Relaxed structures: WCoB

Films of WCoB with (001) faces were cut to different thicknesses. Each has the bulk's composition, and bare surfaces. The in-plane lattice was held at the bulk's, and all atoms relaxed.

WCoB (Pnma), relaxed in PBEsol (GPAW):
{"group": "Pnma", "cell": {"a": 5.685, "b": 3.229, "c": 6.563}, "sites": [["B", "4c", 0.2301, 0.75, 0.1255], ["Co", "4c", 0.1431, 0.25, 0.9418], ["W", "4c", 0.0274, 0.25, 0.3252]]}

The (001) surface of WCoB (Pnma), 6.6 Å film, relaxed in PBEsol (GPAW):
12
Lattice="5.6844 0 0 0 3.2293 0 0 0 18.5705" pbc="T T F"
W 2.78 2.422 6.668
B 4.377 0.807 6.932
Co 0.817 0.807 7.211
Co 4.87 2.422 8.01
B 1.242 2.422 8.412
W 2.967 0.807 8.791
W 0.125 0.807 9.78
B 4.085 2.422 10.158
Co 2.028 2.422 10.561
Co 3.66 0.807 11.36
B 1.535 0.807 11.639
W 5.622 2.422 11.903

The (001) surface of WCoB (Pnma), 9.8 Å film, relaxed in PBEsol (GPAW):
18
Lattice="5.6844 0 0 0 3.2293 0 0 0 21.8475" pbc="T T F"
W 2.794 2.422 6.652
B 4.372 0.807 6.932
Co 0.825 0.807 7.213
Co 4.877 2.422 8.022
B 1.246 2.422 8.404
W 2.973 0.807 8.795
W 0.158 0.807 9.79
B 4.159 2.422 10.093
Co 2.026 2.422 10.533
Co 3.659 0.807 11.315
B 1.526 0.807 11.754
W 5.527 2.422 12.058
W 2.711 2.422 13.052
B 4.438 0.807 13.443
Co 0.808 0.807 13.825
Co 4.859 2.422 14.635
B 1.313 2.422 14.916
W 2.891 0.807 15.195

The (001) surface of WCoB (Pnma), 13.1 Å film, relaxed in PBEsol (GPAW):
24
Lattice="5.6844 0 0 0 3.2293 0 0 0 25.1244" pbc="T T F"
W 2.789 2.422 6.646
B 4.36 0.807 6.928
Co 0.821 0.807 7.209
Co 4.87 2.422 8.017
B 1.244 2.422 8.402
W 2.967 0.807 8.796
W 0.155 0.807 9.78
B 4.159 2.422 10.092
Co 2.024 2.422 10.538
Co 3.653 0.807 11.31
B 1.538 0.807 11.744
W 5.526 2.422 12.059
W 2.684 2.422 13.065
B 4.38 0.807 13.381
Co 0.81 0.807 13.814
Co 4.866 2.422 14.586
B 1.317 2.422 15.032
W 2.997 0.807 15.345
W 0.125 0.807 16.328
B 4.086 2.422 16.722
Co 2.028 2.422 17.108
Co 3.663 0.807 17.916
B 1.518 0.807 18.197
W 5.632 2.422 18.478
